Relaxed structures: Cs2SbOF5

One point defect at a time was put into Cs2SbOF5: F vacancy (3-fold site); Cs vacancy. The perfect cell has 36 atoms. Its lattice was held, and the atoms relaxed.

Cs2SbOF5 (I4mm), relaxed in PBEsol:
{"group": "I4mm", "cell": {"a": 6.307, "c": 9.795}, "sites": [["Cs", "4b", 0, 0.5, 0.4988], ["F", "2a", 0, 0, 0.4425], ["F", "8c", 0.2182, 0.2182, 0.2666], ["O", "2a", 0, 0, 0.0533], ["Sb", "2a", 0, 0, 0.2416]]}

Cs2SbOF5 (I4mm), relaxed in r2SCAN+D4:
{"group": "I4mm", "cell": {"a": 6.293, "c": 9.737}, "sites": [["Cs", "4b", 0, 0.5, 0.0011], ["F", "2a", 0, 0, 0.4418], ["F", "8c", 0.2175, 0.2175, 0.2658], ["O", "2a", 0, 0, 0.0528], ["Sb", "2a", 0, 0, 0.2412]]}

A neutral F vacancy (3-fold site) in Cs2SbOF5 (I4mm), 36-atom cell, spin-polarized, relaxed in r2SCAN:
35
Lattice="6.3306 -6.3306 0 -6.3306 -6.3306 0 0 6.3306 -9.7996" pbc="T T T"
Cs 3.207 0.03 -9.717
Cs 0.03 3.207 -9.717
O 0.128 -6.202 -9.305
O -0.001 -0.001 -9.259
Sb 0.135 -6.196 -7.421
Sb -0.019 -0.019 -7.424
F 5.086 -1.245 -7.268
F -1.417 -4.918 -7.205
F -4.918 -1.417 -7.205
F -1.387 -1.387 -7.198
F 1.344 -1.398 -7.188
F -1.398 1.344 -7.188
F 1.35 1.35 -7.177
F -0.02 -0.02 -5.473
F 0.053 -6.277 -5.359
Cs 0.007 -9.439 -4.956
Cs -3.108 -6.324 -4.956
Cs -0.091 -3.158 -4.83
Cs -3.158 -0.091 -4.83
O 3.089 -3.241 -4.44
O -3.175 -3.175 -4.304
Sb 3.117 -3.214 -2.605
Sb -3.178 -3.178 -2.468
F -1.838 -8.169 -2.409
F 4.493 -4.572 -2.355
F 1.758 -1.838 -2.355
F 1.758 -4.573 -2.304
F 1.794 -8.13 -2.235
F -4.544 -4.544 -2.236
F -1.799 -4.536 -2.235
F -1.807 -1.807 -2.231
F 3.156 -3.174 -0.648
F -3.177 -3.177 -0.516
Cs -0.073 -9.439 -0.09
Cs -3.108 -6.404 -0.09

A neutral F vacancy (3-fold site) in Cs2SbOF5 (I4mm), 36-atom cell, spin-polarized, relaxed in PBEsol:
35
Lattice="6.3068 -6.3068 0 -6.3068 -6.3068 0 0 6.3068 -9.795" pbc="T T T"
Cs 3.191 0.034 -9.724
Cs 0.034 3.191 -9.724
O 0.145 -6.162 -9.311
O -0.007 -0.007 -9.261
Sb 0.125 -6.181 -7.422
Sb -0.023 -0.023 -7.417
F 5.044 -1.263 -7.27
F -1.423 -4.88 -7.202
F -4.88 -1.423 -7.202
F -1.398 -1.398 -7.182
F 1.349 -1.409 -7.177
F -1.409 1.349 -7.177
F 1.354 1.354 -7.171
F -0.021 -0.021 -5.452
F 0.062 -6.245 -5.333
Cs -3.094 -6.295 -4.972
Cs -6.295 -3.094 -4.972
Cs -0.093 -3.15 -4.834
Cs -3.15 -0.093 -4.834
O 3.076 -3.231 -4.449
O -3.156 -3.156 -4.308
Sb 3.106 -3.201 -2.606
Sb -3.163 -3.163 -2.462
F -1.817 -8.124 -2.41
F 4.489 -4.568 -2.352
F 1.738 -1.818 -2.352
F 1.739 -4.568 -2.296
F 1.776 -8.084 -2.226
F -4.537 -4.537 -2.234
F -1.778 -4.53 -2.226
F -1.785 -1.785 -2.216
F 3.148 -3.159 -0.634
F -3.167 -3.167 -0.497
Cs -0.07 -9.406 -0.11
Cs -3.099 -6.377 -0.11

A neutral F vacancy (3-fold site) in Cs2SbOF5 (I4mm), 36-atom cell, spin-polarized, relaxed in r2SCAN+D4:
35
Lattice="6.2926 -6.2926 0 -6.2926 -6.2926 0 0 6.2926 -9.7369" pbc="T T T"
Cs 3.19 0.027 -9.652
Cs 0.027 3.19 -9.652
O 0.126 -6.166 -9.256
O 0.005 0.005 -9.214
Sb 0.137 -6.156 -7.373
Sb -0.015 -0.015 -7.379
F -1.414 -4.877 -7.161
F -4.877 -1.414 -7.161
F -1.383 -1.383 -7.158
F 5.05 -1.243 -7.219
F 1.345 -1.396 -7.144
F -1.396 1.345 -7.144
F 1.353 1.353 -7.131
F -0.019 -0.019 -5.429
F 0.053 -6.239 -5.313
Cs 0.006 -9.383 -4.914
Cs -3.091 -6.287 -4.914
Cs -0.089 -3.139 -4.799
Cs -3.139 -0.089 -4.799
O 3.072 -3.22 -4.425
O -3.158 -3.158 -4.29
Sb 3.097 -3.195 -2.591
Sb -3.161 -3.161 -2.455
F -1.82 -8.113 -2.393
F 1.738 -4.554 -2.295
F 4.474 -4.553 -2.342
F 1.74 -1.819 -2.342
F 1.774 -8.075 -2.223
F -4.527 -4.527 -2.225
F -1.782 -4.519 -2.223
F -1.791 -1.791 -2.219
F 3.134 -3.158 -0.634
F -3.161 -3.161 -0.503
Cs -0.074 -9.382 -0.08
Cs -3.089 -6.367 -0.08

A neutral Cs vacancy in Cs2SbOF5 (I4mm), 36-atom cell, spin-polarized, relaxed in r2SCAN:
{"group": "Fmm2", "cell": {"a": 12.661, "b": 12.661, "c": 19.599}, "sites": [["Cs", "4a", 0, 0, 0.0087], ["Cs", "4a", 0, 0, 0.4873], ["Cs", "4a", 0, 0, 0.7482], ["Cs", "8b", 0.25, 0.25, 0.2516], ["Cs", "8b", 0.25, 0.25, 0.497], ["F", "8c", 0, 0.2477, 0.5259], ["F", "8d", 0.24, 0, 0.7818], ["F", "16e", 0.107, 0.1321, 0.6109], ["F", "16e", 0.1087, 0.1549, 0.1187], ["F", "16e", 0.1339, 0.1079, 0.871], ["F", "16e", 0.1526, 0.1103, 0.3716], ["O", "8c", 0, 0.2262, 0.7202], ["O", "8d", 0.2431, 0, 0.9751], ["Sb", "8c", 0, 0.239, 0.6251], ["Sb", "8d", 0.2424, 0, 0.8803]]}

A neutral Cs vacancy in Cs2SbOF5 (I4mm), 36-atom cell, spin-polarized, relaxed in PBEsol:
{"group": "Fmm2", "cell": {"a": 12.614, "b": 12.614, "c": 19.59}, "sites": [["Cs", "4a", 0, 0, 0.0109], ["Cs", "4a", 0, 0, 0.4871], ["Cs", "4a", 0, 0, 0.7485], ["Cs", "8b", 0.25, 0.25, 0.2523], ["Cs", "8b", 0.25, 0.25, 0.4978], ["F", "8c", 0, 0.2495, 0.5249], ["F", "8d", 0.2406, 0, 0.7813], ["F", "16e", 0.1082, 0.1305, 0.6087], ["F", "16e", 0.1098, 0.1547, 0.1192], ["F", "16e", 0.1327, 0.109, 0.8708], ["F", "16e", 0.1518, 0.1112, 0.3727], ["O", "8c", 0, 0.2224, 0.72], ["O", "8d", 0.2413, 0, 0.976], ["Sb", "8c", 0, 0.2378, 0.6248], ["Sb", "8d", 0.2418, 0, 0.8805]]}

A neutral Cs vacancy in Cs2SbOF5 (I4mm), 36-atom cell, spin-polarized, relaxed in r2SCAN+D4:
{"group": "Fmm2", "cell": {"a": 12.585, "b": 12.585, "c": 19.474}, "sites": [["Cs", "4a", 0, 0, 0.0075], ["Cs", "4a", 0, 0, 0.488], ["Cs", "4a", 0, 0, 0.7479], ["Cs", "8b", 0.25, 0.25, 0.2511], ["Cs", "8b", 0.25, 0.25, 0.4969], ["F", "8c", 0, 0.2481, 0.5259], ["F", "8d", 0.2411, 0, 0.7808], ["F", "16e", 0.1077, 0.1326, 0.6118], ["F", "16e", 0.1093, 0.1531, 0.1189], ["F", "16e", 0.1343, 0.1084, 0.8707], ["F", "16e", 0.1508, 0.1109, 0.3712], ["O", "8c", 0, 0.2278, 0.7213], ["O", "8d", 0.2442, 0, 0.9753], ["Sb", "8c", 0, 0.2403, 0.6257], ["Sb", "8d", 0.2436, 0, 0.8799]]}
